Relaxed structures: Bi2SO6

The amount of H in Bi2SO6 was varied, by putting it in place of one O atom (site 1 of 3) in cells of 54, 36 and 18 atoms. In each cell the atoms and the lattice relaxed.

Bi2SO6 (C2/c), relaxed in r2SCAN+D4:
{"group": "C2/c", "cell": {"a": 14.192, "b": 4.209, "c": 8.162, "beta": 106.69}, "sites": [["Bi", "8f", 0.1677, 0.0081, 0.0833], ["O", "8f", 0.0076, 0.2448, 0.9007], ["O", "8f", 0.0903, 0.356, 0.284], ["O", "8f", 0.2478, 0.4746, 0.122], ["S", "4e", 0, 0.4495, 0.75]]}

H substituting for O (site 1 of 3) in Bi2SO6 (C2/c), 2.78% H, spin-polarized, relaxed in r2SCAN:
54
Lattice="-2.3257 -4.2323 7.8317 4.8647 2.1053 7.8931 -7.1997 6.3483 -0.0702" pbc="T T T"
O -1.707 2.812 1.771
S -0.564 1.907 2.001
O -6.6 4.797 2.119
O -4.432 2.246 2.92
O -0.848 1.023 3.154
Bi -3.448 4.17 3.23
Bi 1.054 0.02 4.64
Bi -6.15 2.165 4.566
O -1.585 -1.059 4.665
O -1.437 3.238 4.712
O -5.081 4.121 4.796
O 2.24 1.813 4.964
O -2.903 1.533 5.558
O -2.951 5.631 5.648
S -1.78 -1.908 5.861
S -1.694 2.332 5.855
O -7.752 3.648 6.031
O -0.499 1.484 6.107
O -5.671 1.997 6.804
O 1.577 -0.167 6.922
O -2.02 -1.046 7.035
Bi -4.567 0.008 7.136
O -1.938 3.134 7.078
Bi 2.676 2.226 7.208
O 1.678 4.223 7.15
Bi -4.543 4.266 7.164
Bi -0.062 -0.058 8.502
Bi -7.318 2.071 8.457
Bi -0.08 4.199 8.505
O -2.691 -3.167 8.628
O -2.782 5.291 8.554
O -2.636 0.963 8.735
O -6.246 0.128 8.781
O 0.908 2.189 8.828
O -6.24 4.308 8.757
O -4.146 2.742 9.391
O 3.052 0.651 9.598
S -2.939 1.983 9.735
S -2.969 6.127 9.766
O -1.637 -1.582 10.116
O -1.77 2.785 10.09
O -6.792 2.18 10.713
O 0.472 0.079 10.802
H -3.213 1.306 10.879
O -3.218 5.249 10.927
Bi 1.539 2.064 11.108
Bi -5.753 4.163 11.101
Bi -1.289 0.163 12.266
O -3.82 2.958 12.407
O -0.183 2.052 12.755
O 1.898 -0.663 13.514
S -4.085 2.247 13.691
O -2.874 1.469 14.044
O -4.345 3.228 14.763

H substituting for O (site 1 of 3) in Bi2SO6 (C2/c), 2.78% H, spin-polarized, relaxed in PBEsol:
54
Lattice="-2.3356 -4.205 7.7961 4.8325 2.0997 7.8458 -7.1716 6.3088 -0.0516" pbc="T T T"
O -1.727 2.798 1.721
S -0.572 1.901 1.983
O -6.575 4.784 2.173
O -4.42 2.223 2.923
O -0.883 1.02 3.144
Bi -3.438 4.179 3.225
Bi -6.136 2.125 4.545
O -1.558 -1.036 4.633
Bi 1.028 0.002 4.593
O -1.416 3.227 4.688
O -5.073 4.114 4.796
O 2.172 1.855 4.914
O -2.925 1.522 5.507
O -2.955 5.6 5.595
S -1.792 -1.894 5.827
S -1.712 2.32 5.833
O -0.522 1.465 6.118
O -7.729 3.63 6.056
O -5.642 2.014 6.796
O 1.576 -0.126 6.89
O -2.078 -1.028 7.001
O 1.634 4.196 7.046
Bi -4.553 -0.005 7.13
O -1.992 3.133 7.052
Bi -4.536 4.219 7.137
Bi 2.635 2.162 7.165
Bi -7.317 2.099 8.419
Bi -0.091 -0.023 8.459
Bi -0.112 4.215 8.452
O -2.735 5.259 8.522
O -2.672 -3.157 8.581
O -6.257 0.113 8.747
O -2.618 0.955 8.69
O -6.244 4.268 8.734
O 0.884 2.168 8.772
O -4.154 2.715 9.376
O 3.015 0.653 9.515
S -2.927 1.964 9.718
S -2.971 6.097 9.733
O -1.661 -1.547 10.088
O -1.752 2.784 10.057
O 0.447 0.073 10.749
O -6.792 2.156 10.683
H -3.138 1.246 10.891
O -3.25 5.21 10.894
Bi 1.506 2.093 11.057
Bi -5.746 4.176 11.061
Bi -1.294 0.12 12.259
O -3.782 2.946 12.346
O -0.215 2.058 12.695
O 1.86 -0.664 13.396
S -4.091 2.238 13.631
O -2.886 1.449 14.017
O -4.375 3.225 14.702

H substituting for O (site 1 of 3) in Bi2SO6 (C2/c), 2.78% H, spin-polarized, relaxed in r2SCAN+D4:
54
Lattice="-2.3221 -4.2097 7.8031 4.8501 2.0957 7.8631 -7.1819 6.3164 -0.0668" pbc="T T T"
O -1.703 2.8 1.754
S -0.563 1.896 1.993
O -6.582 4.774 2.13
O -4.42 2.236 2.912
O -0.858 1.015 3.144
Bi -3.438 4.168 3.218
Bi -6.134 2.146 4.545
O -1.58 -1.047 4.643
Bi 1.047 0.009 4.614
O -1.423 3.229 4.696
O -5.068 4.108 4.781
O 2.225 1.808 4.945
O -2.904 1.531 5.526
O -2.942 5.602 5.623
S -1.782 -1.895 5.837
S -1.694 2.324 5.835
O -7.734 3.638 6.022
O -0.505 1.472 6.096
O -5.655 1.998 6.782
O 1.577 -0.158 6.898
O -2.037 -1.034 7.008
Bi -4.554 0.003 7.118
O -1.948 3.124 7.056
Bi -4.531 4.234 7.136
O 1.67 4.201 7.118
Bi 2.663 2.197 7.178
Bi -7.303 2.082 8.422
Bi -0.065 -0.042 8.467
Bi -0.088 4.195 8.47
O -2.763 5.261 8.525
O -2.676 -3.156 8.595
O -2.623 0.953 8.704
O -6.228 4.28 8.727
O -6.235 0.128 8.751
O 0.894 2.173 8.792
O -4.143 2.719 9.361
O 3.042 0.649 9.552
S -2.934 1.965 9.708
S -2.964 6.096 9.733
O -1.633 -1.575 10.089
O -1.768 2.769 10.066
O -6.78 2.166 10.68
O 0.472 0.076 10.762
H -3.203 1.279 10.847
O -3.223 5.218 10.892
Bi 1.531 2.072 11.069
Bi -5.74 4.161 11.064
Bi -1.293 0.156 12.222
O -3.799 2.947 12.361
O -0.187 2.049 12.707
O 1.887 -0.664 13.451
S -4.074 2.24 13.643
O -2.864 1.464 14.006
O -4.342 3.221 14.712

H substituting for O (site 1 of 3) in Bi2SO6 (C2/c), 4.17% H, spin-polarized, relaxed in r2SCAN:
36
Lattice="-7.2454 2.1128 -0.0893 0.0038 8.4642 -0.0196 2.3236 -4.2129 -7.833" pbc="T T T"
Bi -2.653 -2.158 -7.221
Bi -2.636 2.112 -7.222
O 1.891 1.135 -7.093
O 2.008 -3.234 -6.947
O -1.648 0.099 -6.879
O -1.614 4.337 -6.931
O 0.499 -1.447 -6.302
O 0.642 2.92 -6.073
S 1.704 -2.211 -5.951
S 1.719 1.931 -5.852
O -4.373 0.698 -5.677
O -4.233 4.704 -5.626
O -2.048 2.179 -4.981
O -2.141 6.462 -4.964
H 1.408 5.583 -4.832
O 1.364 1.029 -4.741
Bi -1.075 0.008 -4.627
Bi -1.108 4.122 -4.561
Bi -3.875 6.53 -3.526
O 0.873 -1.298 -3.236
Bi -3.852 2.148 -3.198
O 0.767 3.247 -3.178
O -2.796 -0.041 -2.988
O -2.594 3.908 -2.955
O -0.55 1.424 -2.319
O -0.658 5.714 -2.149
S -6.641 8.597 -2.055
S 0.572 2.336 -2.015
O -5.404 3.718 -1.845
O -5.485 7.734 -1.724
O -3.398 1.93 -1.021
O -6.825 9.587 -0.977
O -6.991 5.251 -0.904
Bi -2.178 4.379 -0.693
O -3.199 6.344 -0.731
Bi -2.26 8.436 -0.69

H substituting for O (site 1 of 3) in Bi2SO6 (C2/c), 4.17% H, spin-polarized, relaxed in PBEsol:
36
Lattice="-7.214 2.0994 -0.0693 0.004 8.412 -0.0052 2.3306 -4.2 -7.7895" pbc="T T T"
Bi -2.634 -2.115 -7.18
Bi -2.637 2.116 -7.181
O 1.927 1.099 -7.051
O 2.036 -3.239 -6.908
O -1.606 4.291 -6.858
O -1.633 0.069 -6.848
O 0.507 -1.463 -6.238
O 0.614 2.869 -6.055
S 1.729 -2.221 -5.89
S 1.724 1.909 -5.816
O -4.308 0.691 -5.616
O -4.211 4.703 -5.56
O -2.062 2.158 -4.916
O -2.113 6.391 -4.908
H -5.717 7.586 -4.795
O 1.376 1.004 -4.688
Bi -1.05 0.016 -4.575
Bi -1.104 4.14 -4.536
Bi -3.84 6.435 -3.425
O 0.88 -1.277 -3.246
Bi -3.826 2.11 -3.206
O 0.842 3.229 -3.148
O -2.759 -0.052 -2.951
O -2.652 3.952 -2.96
O -0.565 1.437 -2.321
O -0.654 5.643 -2.175
S 0.587 2.318 -1.99
S 0.587 6.445 -1.959
O -5.383 3.642 -1.765
O -5.445 7.712 -1.667
O -3.331 1.967 -0.989
O -6.862 9.538 -0.953
O -6.96 5.227 -0.856
O -3.215 6.3 -0.775
Bi -2.201 4.296 -0.684
Bi -2.229 8.379 -0.656

H substituting for O (site 1 of 3) in Bi2SO6 (C2/c), 4.17% H, spin-polarized, relaxed in r2SCAN+D4:
36
Lattice="-7.2264 2.1033 -0.086 0.0011 8.4168 -0.014 2.3203 -4.1952 -7.8023" pbc="T T T"
Bi -2.643 -2.128 -7.198
Bi -2.636 2.111 -7.193
O 1.896 1.116 -7.063
O 2.018 -3.226 -6.923
O -1.651 0.086 -6.85
O -1.611 4.307 -6.896
O 0.493 -1.459 -6.271
O 0.64 2.9 -6.054
S 1.702 -2.214 -5.92
S 1.715 1.912 -5.826
O -4.361 0.69 -5.638
O -4.219 4.672 -5.586
O -2.048 2.169 -4.953
O -2.135 6.411 -4.933
H 1.414 5.517 -4.801
O 1.352 1.011 -4.716
Bi -1.069 0.012 -4.601
Bi -1.106 4.124 -4.546
Bi -3.875 6.48 -3.501
O 0.875 -1.291 -3.233
Bi -3.837 2.128 -3.196
O 0.79 3.235 -3.16
O -2.787 -0.039 -2.973
O -2.594 3.9 -2.946
O -0.549 1.423 -2.316
O -0.661 5.675 -2.147
S 0.576 2.326 -2.001
S -6.631 8.553 -2.044
O -5.389 3.692 -1.813
O -5.47 7.699 -1.702
O -3.376 1.936 -1.015
O -6.827 9.545 -0.972
O -6.979 5.231 -0.89
Bi -2.182 4.34 -0.693
O -3.197 6.309 -0.733
Bi -2.249 8.386 -0.68

H substituting for O (site 1 of 3) in Bi2SO6 (C2/c), 8.33% H, relaxed in r2SCAN:
18
Lattice="-0.0207 -4.2762 0.0187 -7.2809 2.1007 -0.1006 2.3307 0.0458 -7.8228" pbc="T T T"
Bi -2.647 -2.098 -7.231
O 1.856 -3.186 -6.96
O -1.673 0.1 -6.862
O 0.605 -1.278 -6.138
S 1.706 -2.211 -5.882
O -4.303 0.52 -5.624
O -2.099 -2.011 -4.959
H 1.386 -2.927 -4.774
Bi -1.134 -0.054 -4.587
Bi -3.848 -2.008 -3.412
O 0.796 -1.283 -3.23
O -2.737 -0.176 -3.002
O -0.612 -2.902 -2.167
S 0.564 -2.02 -1.956
O -5.487 -0.697 -1.732
O -6.985 1.016 -0.951
O -3.292 -2.216 -0.766
Bi -2.271 0.062 -0.708

H substituting for O (site 1 of 3) in Bi2SO6 (C2/c), 8.33% H, relaxed in PBEsol:
18
Lattice="-0.0276 -4.2529 0.0119 -7.2692 2.0777 -0.0412 2.388 0.0367 -7.8018" pbc="T T T"
Bi -2.602 -2.075 -7.22
O 1.978 -3.234 -6.893
O -1.599 0.102 -6.871
O 0.616 -1.355 -6.151
S 1.775 -2.218 -5.844
O -4.243 0.56 -5.55
O -2.088 -1.99 -4.927
H -5.808 -0.838 -4.734
Bi -1.108 -0.009 -4.579
Bi -3.744 -2.077 -3.27
O 0.796 -1.277 -3.229
O -2.744 -0.115 -2.957
O -0.63 -2.908 -2.174
S 0.544 -2.015 -1.953
O -5.489 -0.702 -1.645
O -3.305 -2.196 -0.886
O 0.245 -1.074 -0.841
Bi -2.236 0.02 -0.674

H substituting for O (site 1 of 3) in Bi2SO6 (C2/c), 8.33% H, relaxed in r2SCAN+D4:
18
Lattice="-0.016 -4.2507 0.018 -7.2502 2.096 -0.1091 2.3103 0.042 -7.7941" pbc="T T T"
Bi -2.652 -2.075 -7.201
O 1.845 -3.179 -6.947
O -1.677 0.099 -6.835
O 0.591 -1.277 -6.119
S 1.69 -2.211 -5.864
O -4.288 0.511 -5.609
O -2.092 -2.005 -4.937
H 1.372 -2.938 -4.761
Bi -1.137 -0.028 -4.569
Bi -3.857 -1.991 -3.412
O 0.828 -1.266 -3.217
O -2.743 -0.157 -3.002
O -0.605 -2.875 -2.178
S -6.676 0.092 -2.059
O -5.456 -0.693 -1.721
O -6.953 1.025 -0.955
O -3.277 -2.197 -0.761
Bi -2.266 0.055 -0.71
